Relaxed structures from a DFT study of interstitial N in Y3Al5O12 (Ia-3d)

They can include metastable forms and reference structures, such as a clean host or a free molecule. Learned potentials proposed many of the starting structures, and made any amorphous part.

A periodic cell (Al20NO48Y12, charge -2, atomic moments summing to 0.9 μB), relaxed in r2SCAN:
81
Lattice="6.0052 6.0052 -6.0052 6.0052 6.0052 6.0052 6.0052 -6.0052 -6.0052" pbc="T T T"
O 11.668 0.546 -10.188
Al 10.558 -0.104 -8.99
Al 9.051 2.834 -8.892
O 13.255 2.352 -8.643
O 9.435 1.094 -8.4
Al 12.064 2.933 -7.478
N 8.352 3.207 -7.086
O 7.852 -0.43 -6.577
O 11.421 1.741 -6.356
O 12.635 4.167 -6.356
O 6.627 -4.254 -6.3
Al 9.055 -1.553 -5.962
Al 6.109 -0.047 -6.031
Al 9.02 4.45 -5.951
Y 15.045 4.425 -5.985
Al 6.031 5.965 -5.984
Al 12.025 5.955 -5.987
Y 9.043 1.441 -5.925
O 6.687 1.714 -5.562
O 10.259 -0.437 -5.359
O 13.814 6.33 -5.382
O 7.823 5.615 -5.346
O 8.45 -2.682 -4.752
O 14.377 2.654 -4.73
O 9.66 3.335 -4.704
Y 6.038 -3.022 -4.472
Al 6.029 2.928 -4.476
Y 12.013 2.958 -4.464
O 6.372 -0.665 -4.183
O 12.257 0.634 -4.16
O 11.668 5.348 -4.208
O 15.426 4.711 -3.591
O 9.426 7.179 -3.556
O 8.645 1.171 -3.544
O 4.792 2.328 -3.357
O 13.263 8.298 -3.396
O 7.235 3.554 -3.335
Y 4.404 -0.093 -2.971
Al 7.494 -0.048 -2.967
Al 3.007 2.949 -2.952
Al 9.03 2.959 -2.954
Y 7.543 5.979 -2.966
Al 10.568 5.974 -2.969
Y 13.564 5.953 -3.026
Y 10.518 -0.04 -2.939
Al 9.04 8.944 -2.921
O 4.854 -2.503 -2.612
O 10.805 2.361 -2.557
O 13.237 3.585 -2.59
O 8.64 -1.259 -2.366
O 9.423 4.758 -2.375
O 2.603 1.254 -2.214
O 11.797 6.577 -1.861
O 6.368 0.566 -1.758
O 5.656 5.31 -1.759
Al 12.054 2.934 -1.463
Y 6.024 2.96 -1.465
Y 12.076 8.938 -1.457
O 8.412 2.606 -1.176
O 3.66 3.348 -1.178
O 9.546 8.582 -1.127
O 7.75 6.37 -0.72
O 4.249 -0.421 -0.542
O 10.224 0.35 -0.518
O 11.482 4.159 -0.352
Y 3.026 1.448 0.032
Y 9.1 4.556 -0.04
Al 6.038 5.968 0.04
Al 9.013 1.497 0.063
O 10.44 6.395 0.238
Al 8.97 7.357 0.198
O 5.423 1.755 0.399
O 6.642 4.192 0.433
O 11.446 10.167 0.401
O 9.601 2.677 1.266
Al 6.037 2.959 1.542
O 8.673 6.038 1.564
O 4.825 3.546 2.695
Al 7.557 6.02 2.968
O 8.573 4.558 3.247
O 6.34 5.459 4.239

A periodic cell (Al40NO96Y24, charge -3), relaxed in r2SCAN:
161
Lattice="0 0 -12.0104 0 12.0104 0 12.0104 0 0" pbc="T T T"
Y 3.013 1.495 -12.006
Al 9.028 1.536 -12.004
Al 8.967 7.466 -11.89
Y 8.996 4.629 -11.842
O 10.43 6.405 -11.825
O 5.401 1.803 -11.661
O 0.698 7.8 -11.665
O 11.425 10.205 -11.658
O 6.602 4.25 -11.606
O 7.806 0.373 -11.442
O 4.207 5.628 -11.438
O 1.804 11.621 -11.408
O 9.661 2.622 -10.78
O 2.419 3.366 -10.799
O 8.319 8.832 -10.817
O 3.601 9.375 -10.801
Al 6.02 2.992 -10.497
Y 11.992 3.002 -10.511
O 8.655 6.454 -10.484
Al 0.008 8.973 -10.535
Y 6.012 9.013 -10.517
O 0.362 5.401 -10.252
O 11.668 0.569 -10.23
O 6.203 6.681 -10.233
O 5.646 11.415 -10.232
O 3.396 1.209 -9.622
O 2.627 7.213 -9.606
O 9.399 10.785 -9.605
O 7.196 2.259 -9.422
O 4.807 3.607 -9.368
O 8.588 4.552 -9.378
O 10.767 8.381 -9.432
O 1.202 9.594 -9.383
Al 7.561 6.055 -9.152
Y 10.389 5.979 -9.078
Y 1.517 0.002 -9.015
Al 3.026 2.998 -9.005
Al 1.471 5.999 -9.021
Y 4.515 5.994 -8.995
Al 2.997 8.998 -9.016
Al 8.979 9.003 -9.004
Al 4.524 12.008 -9.005
Y 7.534 12.004 -8.998
Al 10.539 11.973 -9.014
Al 9.019 2.914 -8.868
O 1.241 2.365 -8.648
O 10.855 3.572 -8.638
O 4.769 8.437 -8.623
O 7.203 9.636 -8.611
O 9.42 1.145 -8.399
O 2.612 4.782 -8.412
O 3.37 10.798 -8.415
O 8.594 7.279 -8.219
O 5.641 0.571 -7.777
O 6.384 5.478 -7.84
O 0.343 6.619 -7.812
O 11.678 11.394 -7.796
Al 0.034 2.981 -7.505
Y 6.149 3.031 -7.499
Al 5.993 9.013 -7.499
Y 11.979 8.983 -7.525
O 3.592 2.623 -7.224
O 2.388 8.639 -7.229
O 9.651 9.414 -7.223
N 8.34 3.229 -7.111
O 1.801 0.358 -6.61
O 10.228 5.618 -6.596
O 4.218 6.372 -6.614
O 7.791 11.629 -6.585
O 11.447 1.774 -6.362
O 0.634 4.206 -6.38
O 5.384 10.226 -6.362
O 6.577 7.815 -6.35
Al 3.014 1.494 -6.008
Y 3.025 4.492 -6.034
Al 8.992 4.469 -6.003
Al 6.04 6.012 -6.036
Al 11.991 5.988 -6.041
Al 3.005 7.504 -6.026
Y 9.012 7.492 -6.02
Y 3.003 10.502 -6.01
Al 9.027 10.514 -5.997
Al 0.004 12.005 -6.005
Al 6.001 12.005 -6
Y 8.969 1.522 -5.944
O 6.538 1.735 -5.57
O 5.418 4.231 -5.641
O 11.412 7.79 -5.636
O 0.614 10.214 -5.649
O 4.204 0.35 -5.383
O 7.807 5.664 -5.383
O 1.789 6.371 -5.431
O 10.255 11.618 -5.378
O 2.418 2.627 -4.795
O 3.608 8.632 -4.808
O 8.424 9.372 -4.79
O 9.665 3.396 -4.717
Al 6.008 3.015 -4.501
Y 11.985 3.015 -4.509
Al 0 9.012 -4.514
Y 6.022 9.002 -4.51
O 0.385 0.594 -4.216
O 11.654 5.39 -4.244
O 5.645 6.613 -4.22
O 6.382 11.387 -4.203
O 8.645 1.228 -3.564
O 3.388 4.781 -3.636
O 9.398 7.224 -3.581
O 2.642 10.796 -3.622
O 4.797 2.412 -3.358
O 7.231 3.616 -3.374
O 1.237 8.429 -3.402
O 10.802 9.604 -3.368
Y 1.53 6.012 -3.086
Y 4.514 0.006 -3.014
Al 7.51 0.006 -2.996
Y 10.515 0.004 -2.999
Al 3.014 2.996 -3.015
Al 9.036 3.034 -2.957
Al 4.512 6 -3.025
Y 7.529 6.005 -2.983
Al 10.537 6.004 -2.999
Al 3.009 9.011 -3.019
Al 9.011 8.993 -2.978
Al 1.51 11.999 -3.006
O 1.233 3.586 -2.658
O 7.213 8.439 -2.662
O 4.783 9.622 -2.657
O 10.821 2.365 -2.613
O 2.643 1.203 -2.405
O 9.414 4.797 -2.386
O 3.378 7.222 -2.434
O 8.648 10.803 -2.406
O 11.78 6.639 -1.917
O 6.37 0.62 -1.797
O 5.602 5.371 -1.799
O 0.381 11.391 -1.794
Al 0.044 2.962 -1.507
Y 6.042 3.034 -1.494
Al 6.002 9.022 -1.524
Y 11.987 8.96 -1.506
O 8.396 2.674 -1.188
O 3.602 3.352 -1.226
O 9.581 8.644 -1.186
O 2.417 9.375 -1.236
O 7.718 6.431 -0.76
O 1.833 5.623 -0.654
O 10.243 0.384 -0.605
O 4.22 11.644 -0.614
O 0.65 1.751 -0.373
O 11.505 4.173 -0.386
O 5.364 7.818 -0.413
O 6.573 10.25 -0.408
Al 0.09 5.968 -0.087
Al 6.019 0.012 -0.006
Al 3.017 4.488 -0.015
Al 5.997 6.038 -0.021
Y 3.022 7.496 -0.009
Al 3.013 10.499 -0.015
Y 9.008 10.515 -0.022
Al 0.013 11.994 -0.006

A periodic cell (Al40NO96Y24, charge -1), relaxed in r2SCAN:
161
Lattice="0 0 -12.0104 0 12.0104 0 12.0104 0 0" pbc="T T T"
Al 3 4.503 -12.003
Al 0.004 6.006 -11.993
Al 6.005 6.002 -11.998
Y 3.015 7.499 -11.986
Al 9.006 7.509 -12
Al 3.02 10.498 -11.999
O 5.402 1.785 -11.643
O 6.601 4.223 -11.63
O 0.606 7.79 -11.634
O 11.383 10.215 -11.615
O 7.801 0.372 -11.412
O 4.222 5.626 -11.395
O 10.22 6.379 -11.395
O 1.804 11.635 -11.398
O 9.611 2.633 -10.81
O 2.397 3.369 -10.791
O 8.396 8.641 -10.793
O 3.625 9.37 -10.782
Al 6.002 2.999 -10.508
Y 12.009 2.996 -10.505
Y 6.007 9.003 -10.501
Al 12.003 8.999 -10.508
O 11.643 0.611 -10.24
O 0.369 5.409 -10.202
O 6.371 6.607 -10.213
O 5.646 11.407 -10.219
O 3.374 1.213 -9.613
O 8.638 4.782 -9.614
O 2.64 7.211 -9.609
O 9.36 10.794 -9.621
O 7.215 2.39 -9.379
O 4.788 3.601 -9.372
O 10.782 8.389 -9.389
O 1.222 9.591 -9.386
Y 7.504 0.006 -9.007
Al 10.5 0 -9.044
Al 2.998 2.996 -9.001
Al 9.005 2.994 -9.014
Al 1.505 6.003 -8.998
Y 4.506 5.999 -9.003
Al 7.505 5.995 -9.009
Y 10.502 5.995 -9.012
Al 3.016 9 -9
Al 9 9.002 -9.014
Y 1.513 11.989 -9.031
Al 4.502 12.005 -9.008
O 1.211 2.407 -8.638
O 10.789 3.598 -8.631
O 4.799 8.386 -8.637
O 7.213 9.611 -8.633
O 9.382 1.213 -8.415
O 2.635 4.788 -8.398
O 8.633 7.212 -8.408
O 3.387 10.776 -8.418
O 5.625 0.612 -7.795
O 6.374 5.392 -7.793
O 0.365 6.619 -7.795
O 11.629 11.384 -7.849
Al 0 2.998 -7.493
Y 5.996 2.993 -7.505
Y 0.009 8.965 -7.534
Al 5.996 9.01 -7.5
O 3.597 2.632 -7.213
O 8.389 3.365 -7.231
O 2.427 8.619 -7.231
O 9.595 9.365 -7.238
O 1.808 0.358 -6.748
O 10.21 5.637 -6.619
O 4.218 6.361 -6.613
O 7.763 11.649 -6.635
O 0.591 4.254 -6.394
O 6.601 7.793 -6.375
O 5.392 10.224 -6.368
O 11.42 1.793 -6.338
Al 11.998 11.972 -6.121
Al 5.987 0.003 -6.008
Al 2.958 1.486 -6.012
Y 9.006 1.501 -5.986
Y 2.994 4.493 -5.994
Al 8.975 4.515 -6.029
Al 5.997 6.005 -6.006
Al 12.004 6.034 -6.011
Al 3.015 7.501 -6.004
Y 9.003 7.513 -6.003
Y 2.968 10.511 -5.976
Al 8.971 10.506 -6.044
O 0.647 10.124 -5.751
O 6.596 1.787 -5.633
O 5.398 4.215 -5.641
O 11.387 7.794 -5.643
O 10.188 11.634 -5.487
O 4.192 0.366 -5.399
O 7.777 5.649 -5.409
O 1.784 6.382 -5.402
O 2.382 2.632 -4.794
O 9.563 3.408 -4.797
O 3.621 8.622 -4.786
O 8.387 9.387 -4.806
Al 5.991 3.003 -4.504
Y 11.899 3.176 -4.479
Al 0.019 9.017 -4.522
Y 6.006 9.01 -4.501
N 0.544 0.047 -4.359
O 11.616 5.474 -4.212
O 5.621 6.609 -4.221
O 6.392 11.415 -4.225
O 8.674 1.22 -3.613
O 0.2 1.261 -3.557
O 3.371 4.79 -3.62
O 9.363 7.239 -3.629
O 2.756 10.743 -3.505
O 4.784 2.403 -3.369
O 7.199 3.616 -3.373
O 1.228 8.418 -3.372
O 10.792 9.578 -3.388
Y 10.582 11.923 -3.072
Y 4.54 0.002 -2.995
Al 7.538 0.008 -3.008
Al 2.976 2.99 -3.008
Al 8.97 3.04 -2.982
Y 1.501 6.014 -2.99
Al 4.5 5.995 -3.004
Y 7.485 6.036 -2.998
Al 10.485 6.044 -2.98
Al 3.042 8.991 -2.979
Al 9.009 9.007 -3.01
Al 1.563 11.934 -2.906
O 1.228 3.678 -2.614
O 7.237 8.388 -2.632
O 4.839 9.572 -2.62
O 10.673 2.698 -2.521
O 2.688 1.193 -2.355
O 9.302 4.88 -2.372
O 3.375 7.208 -2.387
O 8.633 10.774 -2.4
O 6.4 0.601 -1.785
O 5.63 5.404 -1.781
O 11.64 6.611 -1.772
O 0.41 11.315 -1.703
Al 0.007 3.032 -1.498
Y 5.992 3.011 -1.497
Y 0.009 9.009 -1.496
Al 6.038 8.99 -1.486
O 8.337 2.65 -1.2
O 3.603 3.38 -1.213
O 9.614 8.629 -1.214
O 2.424 9.343 -1.185
O 10.229 0.371 -0.62
O 1.794 5.65 -0.585
O 7.781 6.384 -0.58
O 4.237 11.625 -0.592
O 0.61 1.792 -0.378
O 5.409 7.787 -0.357
O 6.625 10.215 -0.358
O 11.435 4.239 -0.323
Y 3.01 1.497 -0.006
Al 9.009 1.507 -0.029
Y 9.013 4.507 -0.01
Y 9.016 10.514 -0.012
Al 0 12.004 -0.005
Al 6.018 12.008 0

A periodic cell (Al40NO96Y24, charge +1), relaxed in r2SCAN:
161
Lattice="0 0 -12.0104 0 12.0104 0 12.0104 0 0" pbc="T T T"
Y 8.997 4.511 -11.999
Al 9.002 7.506 -12.006
O 0.619 7.807 -11.656
O 11.42 10.194 -11.719
O 5.4 1.784 -11.63
O 6.613 4.216 -11.64
O 7.798 0.351 -11.408
O 4.229 5.644 -11.403
O 10.224 6.381 -11.407
O 1.773 11.643 -11.429
O 2.444 3.394 -10.796
O 8.411 8.647 -10.79
O 3.604 9.384 -10.796
O 9.647 2.531 -10.736
Y 0.163 3.297 -10.55
Al 6.011 3.005 -10.506
Al 0.002 9.022 -10.527
Y 6.008 9.002 -10.507
O 11.53 0.186 -10.366
O 0.38 5.512 -10.228
O 6.38 6.608 -10.22
O 5.626 11.402 -10.227
N 11.336 1.343 -9.775
O 3.365 1.202 -9.614
O 8.645 4.782 -9.626
O 2.648 7.232 -9.608
O 9.353 10.813 -9.549
O 7.224 2.41 -9.377
O 4.797 3.604 -9.368
O 10.799 8.43 -9.382
O 1.217 9.628 -9.382
Al 4.513 0.003 -9.01
Al 3.038 2.996 -9.006
Al 9.001 3.011 -8.965
Al 1.514 6.047 -8.984
Y 4.513 6.002 -9.004
Al 7.509 5.997 -9.007
Y 10.501 6.031 -8.99
Al 3.011 8.998 -9.009
Al 8.998 9.011 -8.994
Y 7.463 11.997 -8.999
Y 1.57 11.947 -8.945
Al 10.389 11.994 -8.762
O 1.211 2.357 -8.655
O 10.807 3.666 -8.651
O 4.787 8.403 -8.639
O 7.209 9.605 -8.633
O 2.612 4.78 -8.418
O 8.64 7.218 -8.402
O 3.38 10.796 -8.399
O 9.23 1.204 -8.256
O 5.623 0.606 -7.784
O 6.377 5.396 -7.791
O 0.367 6.621 -7.78
O 11.671 11.39 -7.766
Y 6.017 3.008 -7.496
Al 11.99 2.991 -7.523
Y 0.002 8.988 -7.498
Al 5.998 9.002 -7.499
O 3.597 2.629 -7.227
O 8.397 3.399 -7.202
O 2.396 8.639 -7.221
O 9.613 9.383 -7.208
O 1.8 0.357 -6.618
O 10.221 5.641 -6.599
O 4.212 6.365 -6.619
O 7.762 11.611 -6.578
O 11.392 1.777 -6.393
O 0.601 4.203 -6.388
O 6.606 7.786 -6.372
O 5.382 10.213 -6.367
Al 0.004 0.001 -5.994
Al 3.009 1.496 -6.004
Y 8.953 1.507 -5.961
Y 3.002 4.498 -6.003
Al 9.011 4.512 -5.983
Al 6.002 6.001 -6.001
Al 12.006 5.997 -6
Al 3.001 7.497 -6.007
Y 9 7.504 -5.99
Y 3.016 10.492 -5.978
Al 8.986 10.497 -5.983
Al 5.997 11.998 -5.991
O 6.602 1.784 -5.627
O 5.397 4.212 -5.631
O 11.402 7.787 -5.634
O 0.605 10.222 -5.63
O 4.218 0.367 -5.393
O 7.788 5.636 -5.386
O 1.785 6.363 -5.404
O 10.208 11.643 -5.407
O 2.396 2.624 -4.792
O 9.613 3.37 -4.775
O 3.609 8.621 -4.788
O 8.392 9.364 -4.773
Al 5.999 3 -4.493
Y 12.003 3 -4.512
Y 6.002 8.994 -4.497
Al 12.008 9.001 -4.509
O 0.368 0.616 -4.245
O 11.643 5.387 -4.217
O 5.629 6.603 -4.216
O 6.367 11.398 -4.202
O 8.631 1.208 -3.586
O 3.365 4.782 -3.606
O 9.376 7.209 -3.607
O 2.647 10.791 -3.63
O 4.786 2.389 -3.365
O 7.221 3.594 -3.359
O 1.22 8.397 -3.386
O 10.786 9.605 -3.382
Al 1.518 0.005 -3.062
Al 3 2.994 -3.006
Al 9.012 3.001 -2.99
Y 1.504 5.997 -3.012
Al 4.5 5.998 -3.001
Y 7.502 6 -3.003
Al 10.507 5.994 -3.005
Al 3.005 8.998 -3.005
Al 9 8.993 -2.997
Y 4.509 12.006 -2.995
Al 7.501 11.999 -2.988
Y 10.494 11.993 -3.048
O 10.793 2.376 -2.63
O 1.211 3.587 -2.626
O 7.216 8.389 -2.627
O 4.786 9.607 -2.629
O 2.623 1.208 -2.396
O 9.376 4.784 -2.387
O 3.367 7.212 -2.393
O 8.639 10.787 -2.389
O 0.383 11.389 -1.873
O 6.376 0.608 -1.777
O 5.632 5.394 -1.785
O 11.644 6.623 -1.802
Y 6.003 2.999 -1.496
Al 11.997 2.987 -1.499
Al 6.002 9.002 -1.499
Y 12.006 8.968 -1.532
O 8.422 2.635 -1.184
O 3.612 3.363 -1.219
O 9.604 8.626 -1.218
O 2.395 9.382 -1.227
O 10.244 0.352 -0.62
O 1.788 5.63 -0.601
O 7.796 6.363 -0.596
O 4.215 11.645 -0.604
O 11.4 4.255 -0.404
O 5.402 7.789 -0.364
O 6.607 10.218 -0.369
O 0.575 1.791 -0.311
Al 0.056 11.956 -0.187
Y 3.019 1.5 -0.003
Al 9.014 1.47 -0.009
Al 3.036 4.519 -0.022
Al 6.008 6.005 0.001
Al 12.005 6.062 -0.028
Y 3.008 7.513 -0.009
Al 3.005 10.505 -0.011
Y 9.005 10.494 -0.006
Al 6.007 12.004 -0.001

A periodic cell (Al40NO96Y24, charge +3), relaxed in r2SCAN:
161
Lattice="0 0 -12.0104 0 12.0104 0 12.0104 0 0" pbc="T T T"
Al 6.006 0.022 -12.004
Al 8.999 1.502 -11.974
Y 9.015 4.497 -11.983
Al 0.007 5.977 -11.985
Al 6.011 5.993 -11.996
Y 3.026 7.491 -11.979
Al 8.976 7.485 -11.977
Y 8.972 10.508 -11.952
Al 3.054 10.576 -11.953
Al 11.967 11.987 -11.942
Y 3.024 1.535 -11.813
O 5.392 1.799 -11.61
O 6.611 4.207 -11.628
O 0.642 7.794 -11.641
O 11.35 10.185 -11.566
O 7.773 0.376 -11.384
O 4.203 5.626 -11.422
O 10.232 6.378 -11.41
O 1.794 11.655 -11.366
O 9.621 2.627 -10.766
O 2.393 3.404 -10.753
O 8.385 8.629 -10.773
O 3.608 9.372 -10.829
Al 6.019 3.008 -10.474
Y 11.99 2.998 -10.477
Al 0.011 8.983 -10.475
Y 6.019 8.996 -10.492
O 11.64 0.61 -10.212
O 0.365 5.394 -10.212
O 6.373 6.597 -10.211
O 5.598 11.413 -10.237
O 3.374 1.225 -9.579
O 8.653 4.785 -9.589
O 2.645 7.215 -9.623
O 9.357 10.796 -9.606
O 4.792 3.609 -9.353
O 10.798 8.38 -9.355
O 1.23 9.605 -9.367
O 7.232 2.395 -9.35
Al 4.515 0.004 -8.983
Y 7.504 0.01 -8.991
Al 3.002 3.024 -8.965
Al 9.017 2.998 -8.975
Al 1.506 6.005 -9.009
Y 4.519 5.999 -8.999
Al 7.511 5.999 -8.99
Y 10.508 6 -8.987
Al 3.005 8.999 -9.004
Al 9.006 9.005 -8.984
Y 1.502 11.995 -9.001
Al 10.491 12.007 -9.024
O 1.221 2.373 -8.609
O 10.807 3.573 -8.582
O 4.787 8.417 -8.64
O 7.219 9.627 -8.626
O 9.394 1.207 -8.363
O 2.632 4.797 -8.381
O 8.639 7.22 -8.384
O 3.372 10.801 -8.403
O 5.65 0.604 -7.777
O 6.383 5.385 -7.774
O 0.382 6.619 -7.788
O 11.637 11.391 -7.832
Al 0.024 2.975 -7.459
Y 6.026 3.012 -7.48
Y 0.009 8.966 -7.506
Al 6.008 9.009 -7.501
O 3.608 2.638 -7.205
O 8.409 3.36 -7.188
O 2.402 8.636 -7.226
O 9.632 9.388 -7.204
O 10.229 5.64 -6.59
O 4.226 6.357 -6.627
O 7.822 11.652 -6.57
O 1.781 0.362 -6.537
O 0.615 4.241 -6.368
O 6.615 7.788 -6.377
O 5.417 10.231 -6.361
O 11.511 1.764 -6.226
Al 11.984 11.941 -6.145
Al 6.031 0.004 -6.009
Al 3.024 1.509 -5.997
Y 9.007 1.509 -5.974
Y 3.009 4.529 -6.047
Al 9.002 4.512 -5.993
Al 0.006 6.037 -6.018
Al 6.014 6.002 -5.995
Al 3.013 7.489 -6.041
Y 9.001 7.506 -6.008
Y 3.053 10.492 -6.041
Al 9.042 10.517 -5.982
O 6.606 1.785 -5.597
O 5.381 4.218 -5.599
O 11.413 7.795 -5.614
O 0.591 10.228 -5.647
O 4.24 0.384 -5.392
O 7.79 5.633 -5.38
O 1.784 6.403 -5.381
O 10.287 11.652 -5.36
O 2.465 2.664 -4.752
O 9.62 3.389 -4.762
O 3.672 8.569 -4.83
O 8.408 9.385 -4.78
Al 5.977 2.995 -4.476
Y 11.951 3.212 -4.476
Y 6.071 8.991 -4.512
Al 11.979 9.03 -4.501
O 11.646 5.444 -4.206
O 5.658 6.633 -4.201
O 6.39 11.409 -4.198
O 0.669 0.117 -3.97
O 2.855 10.698 -3.699
O 8.657 1.206 -3.586
O 3.381 4.908 -3.616
O 9.372 7.212 -3.596
N 1.166 1.192 -3.5
O 10.753 9.606 -3.368
O 4.713 2.393 -3.325
O 7.199 3.573 -3.341
O 1.221 8.603 -3.302
Y 4.588 0.003 -3.082
Al 3.176 8.926 -3.102
Al 7.515 0.01 -2.978
Al 9 2.987 -2.98
Al 3.053 3.252 -3.034
Y 7.511 5.984 -2.996
Al 10.487 5.999 -2.99
Y 1.489 6.076 -2.995
Al 4.533 6.074 -2.979
Al 8.98 8.989 -3.004
Y 10.443 11.959 -2.913
O 2.068 0.936 -2.613
O 10.859 2.337 -2.646
O 1.243 3.676 -2.625
O 7.244 8.381 -2.619
O 4.856 9.575 -2.634
Al 1.665 10.935 -2.488
O 9.392 4.759 -2.391
O 3.366 7.267 -2.353
O 8.627 10.795 -2.366
O 6.373 0.624 -1.786
O 5.615 5.383 -1.776
O 11.63 6.601 -1.781
O 0.202 11.241 -1.664
Al 0.037 2.991 -1.484
Y 6.022 2.997 -1.461
Al 6.045 8.987 -1.482
Y 11.784 8.885 -1.417
O 2.377 9.69 -1.338
O 8.42 2.623 -1.199
O 3.516 3.294 -1.224
O 9.559 8.627 -1.194
O 4.154 11.748 -0.69
O 10.205 0.363 -0.566
O 1.789 5.648 -0.618
O 7.787 6.35 -0.599
O 0.643 1.756 -0.37
O 11.421 4.199 -0.362
O 5.405 7.78 -0.36
O 6.58 10.238 -0.358
Al 2.976 4.498 -0.002

A periodic cell (Al40NO96Y24, charge -2, atomic moments summing to 0.9 μB), relaxed in r2SCAN:
161
Lattice="0 0 -12.0104 0 12.0104 0 12.0104 0 0" pbc="T T T"
Y 3.014 1.493 -12.009
Al 9.009 1.531 -11.99
Y 9.004 10.476 -12.007
O 10.442 6.45 -11.83
Al 8.956 7.395 -11.841
O 5.404 1.797 -11.657
O 0.707 7.799 -11.66
O 6.633 4.234 -11.615
O 11.418 10.198 -11.646
O 7.801 0.371 -11.415
O 4.221 5.625 -11.428
O 1.796 11.627 -11.404
O 9.584 2.709 -10.779
O 2.411 3.368 -10.804
O 8.343 8.704 -10.769
O 3.601 9.374 -10.798
Y 0.01 3.015 -10.52
Al 6.029 2.993 -10.508
O 8.668 6.092 -10.478
Al 0.005 8.962 -10.525
Y 5.998 9.001 -10.506
O 11.647 0.585 -10.23
O 0.349 5.39 -10.245
O 6.234 6.685 -10.221
O 5.637 11.413 -10.228
O 3.388 1.211 -9.626
O 2.617 7.217 -9.605
O 9.385 10.767 -9.616
O 7.215 2.295 -9.412
O 4.805 3.601 -9.383
O 10.773 8.366 -9.412
O 1.199 9.6 -9.381
Al 7.53 6.062 -9.086
Y 1.511 -0.001 -9.019
Al 4.513 0 -9.007
Al 3.021 2.999 -9.013
Y 10.396 5.943 -9.007
Al 1.468 5.998 -9.021
Y 4.498 6.011 -9.002
Al 2.988 9.002 -9.013
Al 8.983 8.998 -8.987
Y 7.511 11.989 -9
Al 10.532 11.953 -9.02
Al 9.031 2.866 -8.928
O 8.532 4.583 -8.829
O 1.243 2.367 -8.651
O 10.847 3.535 -8.656
O 4.761 8.435 -8.618
O 7.195 9.645 -8.614
O 9.408 1.132 -8.411
O 2.613 4.782 -8.417
O 3.363 10.801 -8.412
O 8.588 7.298 -8.259
O 5.635 0.589 -7.786
O 6.313 5.505 -7.811
O 0.346 6.609 -7.802
O 11.669 11.392 -7.797
Al 0.033 2.972 -7.51
Y 6.071 3.033 -7.516
Al 5.985 9.021 -7.496
Y 11.987 8.985 -7.519
O 3.602 2.63 -7.228
O 2.377 8.646 -7.221
O 9.643 9.419 -7.217
N 8.33 3.256 -7.116
O 1.795 0.368 -6.612
O 10.231 5.631 -6.587
O 4.191 6.383 -6.597
O 7.79 11.641 -6.59
O 11.428 1.771 -6.37
O 0.623 4.203 -6.389
O 5.381 10.24 -6.366
O 6.575 7.826 -6.345
Al 5.998 0.006 -6.001
Al 3.011 1.502 -6.011
Y 8.998 1.499 -5.964
Y 3.015 4.502 -6.03
Al 8.999 4.501 -5.982
Al 6.007 6.026 -6.028
Al 11.996 5.995 -6.028
Al 2.986 7.515 -6.011
Y 8.998 7.513 -6.017
Y 3 10.51 -6.006
Al 9.015 10.517 -5.991
Al 0.006 12.004 -6.004
O 6.56 1.76 -5.601
O 5.404 4.23 -5.64
O 11.407 7.795 -5.632
O 0.602 10.223 -5.642
O 4.207 0.365 -5.389
O 7.795 5.671 -5.389
O 1.777 6.373 -5.418
O 10.239 11.635 -5.383
O 2.413 2.631 -4.797
O 3.603 8.643 -4.8
O 8.415 9.381 -4.783
O 9.651 3.384 -4.743
Al 6.007 3.016 -4.506
Y 12.003 3.009 -4.512
Y 6.009 9.018 -4.505
Al 12.004 9.017 -4.505
O 0.377 0.596 -4.214
O 11.649 5.379 -4.247
O 5.634 6.618 -4.219
O 6.376 11.403 -4.208
O 8.643 1.217 -3.597
O 3.388 4.781 -3.63
O 9.39 7.226 -3.591
O 2.64 10.803 -3.618
O 4.798 2.406 -3.365
O 7.233 3.612 -3.378
O 1.231 8.434 -3.396
O 10.792 9.607 -3.36
Y 1.531 6.015 -3.079
Y 4.508 0.005 -3.007
Al 7.509 0.003 -2.996
Al 3.015 2.998 -3.014
Al 9.026 3.007 -2.994
Al 4.509 6 -3.015
Y 7.509 6.026 -3.001
Al 10.54 6.018 -3.018
Al 3.003 9.018 -3.011
Al 9.002 8.994 -2.961
Al 1.504 12.001 -3.001
Y 10.512 12.007 -2.987
O 1.235 3.588 -2.658
O 7.204 8.433 -2.664
O 10.816 2.369 -2.625
O 4.784 9.627 -2.641
O 2.638 1.207 -2.402
O 9.413 4.795 -2.414
O 3.378 7.224 -2.426
O 8.643 10.806 -2.393
O 11.776 6.636 -1.921
O 6.374 0.612 -1.79
O 5.609 5.368 -1.797
O 0.371 11.397 -1.787
Al 0.044 2.961 -1.517
Y 6.029 3.027 -1.497
Al 6.005 9.017 -1.513
Y 11.976 8.955 -1.499
O 8.414 2.642 -1.221
O 3.61 3.352 -1.224
O 9.55 8.633 -1.167
O 2.412 9.379 -1.232
O 7.733 6.416 -0.76
O 10.23 0.384 -0.579
O 1.833 5.621 -0.642
O 4.22 11.641 -0.607
O 0.638 1.759 -0.37
O 11.482 4.182 -0.405
O 5.378 7.807 -0.401
O 6.593 10.233 -0.38
Y 9.089 4.599 -0.082
Al 0.097 5.991 -0.075
Al 6.016 0.005 0
Al 3.026 4.49 -0.013
Al 6.018 6.019 -0.009
Y 3.03 7.5 -0.014
Al 3.006 10.5 -0.009
Al 0.005 11.992 0
